Crystal record: In2AuAlSb4 (P-4m2)

In2AuAlSb4 was built from In2GaAlAs4 (P-4m2; itself made from AlAs by substitution) by replacing As by Sb, then replacing Ga by Au.

PBE: plane-wave DFT (VASP), gave the structure
MACE-MPA-0: machine-learned potential, relaxed for itself

Computing times, on virtual CPUs of a shared server
Method | k-points | One run
PBE (VASP) | 8×8×3 | 4.7 min on 1 CPU
revTPSS (VASP) | 8×8×3 | 35 min on 1 CPU
MACE-MPA-0 | n/a | under 1 s on 1 CPU
One run is the wall time to compute the 8-atom cell from scratch, at fixed geometry with those k-points, plus any analysis of its bands, orbitals and charges, which differs between methods.

The density of states is a broadened average over interpolated bands, and can be 20% or more from the value at the Fermi level itself.

Method | Formation energy (eV/atom) | Volume per atom (Å³) | Bulk modulus (GPa) | Density of states at E_F (states/eV per atom)
PBE | −0.036 | 33.14 | n/a | 0.45
MACE-MPA-0 | −0.065 | 32.86 | 45 | n/a

It has no band gap in PBE.

At 0 K, MACE-MPA-0 finds no imaginary vibration in a supercell of 32 atoms.

Tetragonal, P-4m2 (No. 115), with a = 4.508 Å, c = 13.048 Å
Al 1a (0, 0, 0)
Au 1d (0, 0, 1/2)
Sb 2g (0, 1/2, 0.1159), 2g (1/2, 0, 0.3841)
In 2f (1/2, 1/2, 0.2499)